Relaxed structures: Nb2CP

The amount of As in Nb2CP was varied, by putting it in place of one P atom in cells of 32 and 16 atoms. In each cell the atoms and the lattice relaxed.

As substituting for P in Nb2CP (P63/mmc), 12.5% As, relaxed in r2SCAN (VASP):
{"group": "P-6m2", "cell": {"a": 6.624, "c": 11.56}, "sites": [["As", "1a", 0, 0, 0], ["C", "2i", "2/3", "1/3", 0.2527], ["C", "6n", 0.1668, 0.3336, 0.2504], ["Nb", "2g", 0, 0, 0.3499], ["Nb", "2h", "1/3", "2/3", 0.1505], ["Nb", "6n", 0.0008, 0.5004, 0.3506], ["Nb", "6n", 0.3389, 0.1695, 0.1529], ["P", "1d", "1/3", "2/3", 0.5], ["P", "3j", 0.5007, 0.0014, 0], ["P", "3k", 0.333, 0.1665, 0.5]]}

As substituting for P in Nb2CP (P63/mmc), 12.5% As, relaxed in PBEsol (Quantum ESPRESSO):
{"group": "P-6m2", "cell": {"a": 6.543, "c": 11.561}, "sites": [["As", "1a", 0, 0, 0], ["C", "2i", "2/3", "1/3", 0.2529], ["C", "6n", 0.1668, 0.3337, 0.2504], ["Nb", "2g", 0, 0, 0.3498], ["Nb", "2h", "1/3", "2/3", 0.1504], ["Nb", "6n", 0.0009, 0.5004, 0.3508], ["Nb", "6n", 0.339, 0.1695, 0.1528], ["P", "1d", "1/3", "2/3", 0.5], ["P", "3j", 0.5006, 0.0012, 0], ["P", "3k", 0.3327, 0.1664, 0.5]]}

As substituting for P in Nb2CP (P63/mmc), 25% As, relaxed in r2SCAN (VASP):
16
Lattice="3.3087 0 0 -1.6544 2.8654 0 0 0 23.3221" pbc="T T T"
Nb 0 1.91 1.036
As 1.654 0.955 2.915
Nb 0 1.91 4.795
C 0 0 5.911
Nb 1.654 0.955 7.08
P 0 1.91 8.806
Nb 1.654 0.955 10.544
C 0 0 11.692
Nb 0 1.91 12.838
P 1.654 0.955 14.576
Nb 0 1.91 16.315
C 0 0 17.461
Nb 1.654 0.955 18.609
P 0 1.91 20.347
Nb 1.654 0.955 22.073
C 0 0 23.242

As substituting for P in Nb2CP (P63/mmc), 25% As, relaxed in PBEsol (Quantum ESPRESSO):
16
Lattice="3.2674 0 0 -1.6337 2.8297 0 0 0 23.3343" pbc="T T T"
Nb 0 1.886 1.031
As 1.634 0.943 2.917
Nb 0 1.886 4.802
C 0 0 5.922
Nb 1.634 0.943 7.091
P 0 1.886 8.815
Nb 1.634 0.943 10.551
C 0 0 11.7
Nb 0 1.886 12.848
P 1.634 0.943 14.584
Nb 0 1.886 16.32
C 0 0 17.468
Nb 1.634 0.943 18.617
P 0 1.886 20.353
Nb 1.634 0.943 22.077
C 0 0 23.246
